Relaxed structures: RuO2

In RuO2, one Ru atom in 8 was replaced by Ga or Nb. All runs used one cell of 24 atoms, in which the atoms and the lattice relaxed.

Ga substituting for Ru in RuO2 (P42/mnm), 1 in 8, relaxed in r2SCAN (VASP):
{"group": "Immm", "cell": {"a": 6.339, "b": 6.349, "c": 12.396}, "sites": [["Ga", "2d", 0, 0.5, 0], ["O", "4g", 0, 0.1912, 0], ["O", "4h", 0, 0.1955, 0.5], ["O", "8l", 0, 0.1955, 0.2494], ["O", "8m", 0.1942, 0.5, 0.3743], ["O", "8m", 0.1973, 0.5, 0.1253], ["Ru", "2b", 0, 0.5, 0.5], ["Ru", "4i", 0, 0, 0.1248], ["Ru", "4i", 0, 0, 0.3741], ["Ru", "4j", 0, 0.5, 0.2474]]}

Ga substituting for Ru in RuO2 (P42/mnm), 1 in 8, relaxed in PBEsol (VASP):
{"group": "Immm", "cell": {"a": 6.323, "b": 6.34, "c": 12.31}, "sites": [["Ga", "2d", 0, 0.5, 0], ["O", "4g", 0, 0.1879, 0], ["O", "4h", 0, 0.1935, 0.5], ["O", "8l", 0, 0.1965, 0.2495], ["O", "8m", 0.1933, 0.5, 0.3743], ["O", "8m", 0.1971, 0.5, 0.1261], ["Ru", "2b", 0, 0.5, 0.5], ["Ru", "4i", 0, 0, 0.1257], ["Ru", "4i", 0, 0, 0.3737], ["Ru", "4j", 0, 0.5, 0.2478]]}

Nb substituting for Ru in RuO2 (P42/mnm), 1 in 8, relaxed in r2SCAN (VASP):
{"group": "Immm", "cell": {"a": 6.401, "b": 6.452, "c": 12.362}, "sites": [["Nb", "2d", 0, 0.5, 0], ["O", "4e", 0.1929, 0, 0], ["O", "4f", 0.1905, 0, 0.5], ["O", "8l", 0, 0.3015, 0.1228], ["O", "8l", 0, 0.3044, 0.3752], ["O", "8m", 0.1986, 0, 0.2491], ["Ru", "2b", 0, 0.5, 0.5], ["Ru", "4i", 0, 0, 0.1261], ["Ru", "4i", 0, 0, 0.3721], ["Ru", "4j", 0, 0.5, 0.2508]]}

Nb substituting for Ru in RuO2 (P42/mnm), 1 in 8, relaxed in PBEsol (VASP):
{"group": "Immm", "cell": {"a": 6.403, "b": 6.462, "c": 12.179}, "sites": [["Nb", "2d", 0, 0.5, 0], ["O", "4e", 0.1918, 0, 0], ["O", "4f", 0.1885, 0, 0.5], ["O", "8l", 0, 0.2992, 0.1229], ["O", "8l", 0, 0.304, 0.3751], ["O", "8m", 0.2013, 0, 0.2493], ["Ru", "2b", 0, 0.5, 0.5], ["Ru", "4i", 0, 0, 0.1271], ["Ru", "4i", 0, 0, 0.3714], ["Ru", "4j", 0, 0.5, 0.2497]]}
